Crystal record: Ti3Rh3Pt3CuPd2 (P-1)

Ti3Rh3Pt3CuPd2 was derived from TiRhPtPd (Pmmm) by replacing 33.3% of the Pd by Cu in an ordered pattern.

Method
The geometry is from r2SCAN (our DFT code, 500 eV cutoff) under symmetry constraints. Values from the hybrid HSE06 (our DFT code), the hybrid HISS+SOC (our DFT code) and the machine-learned potential PET-OMat-S follow a separate relaxation.

Computing times, on virtual CPUs of a shared AMD EPYC server
Method | k-points | One run
r2SCAN (our DFT code) | 6×6×5 | 3.2 min on 1 CPU
SCAN+rVV10 (VASP) | 6×6×5 | not given
r2SCAN+SOC (our DFT code) | 6×6×5 | 1.9 min on 4 CPUs
HSE06 (our DFT code) | 6×6×5 | 83 s on 8 CPUs
HISS+SOC (our DFT code) | 6×6×5 | 7.8 min on 16 CPUs
PET-OMat-S | n/a | under 1 s on 1 CPU
One run is the wall time to compute the 12-atom cell from scratch, at fixed geometry with those k-points, plus any analysis of its bands, orbitals and charges, which differs between methods.

HSE06 tends to make a metal's bands too wide and its moments too large, so a GGA is often nearer to measurement. HISS+SOC tends to make a metal's bands too wide and its moments too large, so a GGA is often nearer to measurement. HISS is a doubly range-separated hybrid on PBE, with exact exchange only at middle range. The density of states is a broadened average over interpolated bands, and can be 20% or more from the value at the Fermi level itself.

Structure
The crystal is triclinic, P-1 (No. 2), with a = 5.385 Å, b = 5.453 Å, c = 6.674 Å, α = 87.5°, β = 88.7°, γ = 61.3°. Its sites are Ti 1a (0, 0, 0), 2i (0.334, 0.330, 0.667); Rh 2i (0.172, 0.670, 0.327), 1d (1/2, 0, 0); Cu 1e (1/2, 1/2, 0); Pd 2i (0.169, 0.170, 0.337); Pt 1c (0, 1/2, 0), 2i (0.668, 0.174, 0.327).

Properties
Formation energy (eV/atom): r2SCAN gives −0.758, HSE06 gives −0.845, PET-OMat-S gives −0.708
Volume per atom (Å³): r2SCAN gives 14.31, HSE06 gives 14.20, HISS+SOC gives 14.06, PET-OMat-S gives 14.63
Bulk modulus (GPa): r2SCAN gives 233, PET-OMat-S gives 209
Density of states within 0.4 eV of E_F (states/eV per atom): r2SCAN gives 0.51, HSE06 gives 0.39, HISS+SOC gives 0.35
Shear modulus (GPa): r2SCAN gives 112, PET-OMat-S gives 104
Debye temperature from elasticity (K): r2SCAN gives 406, PET-OMat-S gives 393

It has no band gap in r2SCAN. It has none in HSE06 or HISS+SOC either.

Stability
At 0 K, PBEsol in our DFT code finds no imaginary vibration at the zone centre.